Crystal record: ZrSn4S7Se3 (P3m1)

The starting structure is that of SnS2 (P-3m1), with 3/10 of the S replaced by Se and 1/5 of the Sn replaced by Zr in one ordered arrangement.

r2SCAN+rVV10: meta-GGA DFT (VASP), gave the structure
G0W0@HSE06: many-body GW (VASP), at the r2SCAN+rVV10 geometry
rev-vdW-DF2: plane-wave DFT (VASP), relaxed for itself

Computing times, on virtual CPUs of a shared Intel Xeon server
Method | k-points | One run
r2SCAN+rVV10 (VASP) | 10×10×1 | 5.1 min on 8 CPUs
rev-vdW-DF2 (VASP) | 10×10×1 | 2.6 min on 12 CPUs
TPSS (VASP) | 10×10×1 | 49 min on 1 CPU
r2SCAN0 (VASP) | 4×4×1 | 11 min on 16 CPUs
HSE06 (VASP) | 4×4×1 | 13 min on 16 CPUs
G0W0@HSE06 (VASP) | 4×4×1 | 1.7 h on 16 CPUs
evGW0@PBEsol (VASP) | 4×4×1 | 25 min on 16 CPUs
One run is the wall time to compute the 15-atom cell from scratch, at fixed geometry with those k-points, plus any analysis of its bands, orbitals and charges, which differs between methods. Semilocal runs correct the energies, forces and stresses of r2SCAN0 (VASP) and HSE06 (VASP) for a coarse k-mesh, and a single run's time leaves them out.

The G0W0@HSE06 gap is rough, as its basis and k-mesh aren't fully converged. The formation energy's elemental references include the S8 molecule.

Band gap (eV): r2SCAN+rVV10 gives 0.87, G0W0@HSE06 gives 1.50, rev-vdW-DF2 gives 0.51
Formation energy (eV/atom): r2SCAN+rVV10 gives −0.771, rev-vdW-DF2 gives −0.677
Volume per atom (Å³): r2SCAN+rVV10 gives 23.90, rev-vdW-DF2 gives 23.79
Harmonic-mean electron mass (m_e): r2SCAN+rVV10 gives 0.540

In r2SCAN+rVV10 the gap is indirect; the valence edge is mainly Se p and S p. The self-consistent evGW0@PBEsol in the program VASP gives a band gap of 1.36 eV. r2SCAN0 typically makes a semiconductor's gap 0.7 eV too wide. The hybrid r2SCAN0 in the program VASP disagrees on the band gap, giving 2.22 eV.

The crystal is trigonal (P3m1). Its primitive cell in extended XYZ format, in Å:
15
Lattice="3.7095 0 0 -1.8547 3.2125 0 0 0 30.0796" pbc="T T T"
S 0 2.142 1.373
S 1.855 1.071 4.35
S 0 2.142 13.551
S 0 2.142 19.691
S 1.855 1.071 22.672
S 0 2.142 25.568
S 1.855 1.071 28.557
Se 0 2.142 7.415
Se 1.855 1.071 10.519
Se 1.855 1.071 16.626
Zr 0 0 12.149
Sn 0 0 30.005
Sn 0 0 5.805
Sn 0 0 18.236
Sn 0 0 24.12